Relaxed structures: InGa3N4

Hydrostatic pressure was applied to InGa3N4. The atoms and the lattice relaxed at each pressure.

InGa3N4 (Pmm2), at 4 GPa, relaxed in r2SCAN (VASP):
{"group": "Pmm2", "cell": {"a": 3.237, "b": 6.52, "c": 4.597}, "sites": [["Ga", "1d", 0.5, 0.5, 0.4974], ["Ga", "2g", 0, 0.2599, 0.9995], ["In", "1c", 0.5, 0, 0.4981], ["N", "1a", 0, 0, 0.7942], ["N", "1b", 0, 0.5, 0.7397], ["N", "2h", 0.5, 0.2684, 0.2357]]}

InGa3N4 (Pmm2), at 4 GPa, relaxed in PBEsol (Quantum ESPRESSO):
{"group": "Pmm2", "cell": {"a": 3.229, "b": 6.5, "c": 4.584}, "sites": [["Ga", "1d", 0.5, 0.5, 0.4981], ["Ga", "2g", 0, 0.2597, 0.9996], ["In", "1c", 0.5, 0, 0.4979], ["N", "1a", 0, 0, 0.7928], ["N", "1b", 0, 0.5, 0.74], ["N", "2h", 0.5, 0.268, 0.236]]}

InGa3N4 (Pmm2), at 8 GPa, relaxed in r2SCAN (VASP):
{"group": "Pmm2", "cell": {"a": 3.217, "b": 6.48, "c": 4.564}, "sites": [["Ga", "1d", 0.5, 0.5, 0.498], ["Ga", "2g", 0, 0.2601, 0.9995], ["In", "1c", 0.5, 0, 0.4976], ["N", "1a", 0, 0, 0.7947], ["N", "1b", 0, 0.5, 0.7396], ["N", "2h", 0.5, 0.2686, 0.2356]]}

InGa3N4 (Pmm2), at 8 GPa, relaxed in PBEsol (Quantum ESPRESSO):
{"group": "Pmm2", "cell": {"a": 3.207, "b": 6.459, "c": 4.553}, "sites": [["Ga", "1d", 0.5, 0.5, 0.4985], ["Ga", "2g", 0, 0.2598, 0.9995], ["In", "1c", 0.5, 0, 0.4973], ["N", "1a", 0, 0, 0.7933], ["N", "1b", 0, 0.5, 0.7399], ["N", "2h", 0.5, 0.2682, 0.236]]}

InGa3N4 (Pmm2), at 16 GPa, relaxed in r2SCAN (VASP):
{"group": "Pmm2", "cell": {"a": 3.178, "b": 6.408, "c": 4.51}, "sites": [["Ga", "1d", 0.5, 0.5, 0.4987], ["Ga", "2g", 0, 0.2604, 0.9993], ["In", "1c", 0.5, 0, 0.4966], ["N", "1a", 0, 0, 0.7956], ["N", "1b", 0, 0.5, 0.7395], ["N", "2h", 0.5, 0.269, 0.2355]]}

InGa3N4 (Pmm2), at 16 GPa, relaxed in PBEsol (Quantum ESPRESSO):
{"group": "Pmm2", "cell": {"a": 3.168, "b": 6.387, "c": 4.497}, "sites": [["Ga", "1d", 0.5, 0.5, 0.4992], ["Ga", "2g", 0, 0.2601, 0.9993], ["In", "1c", 0.5, 0, 0.4964], ["N", "1a", 0, 0, 0.7942], ["N", "1b", 0, 0.5, 0.7398], ["N", "2h", 0.5, 0.2685, 0.2359]]}
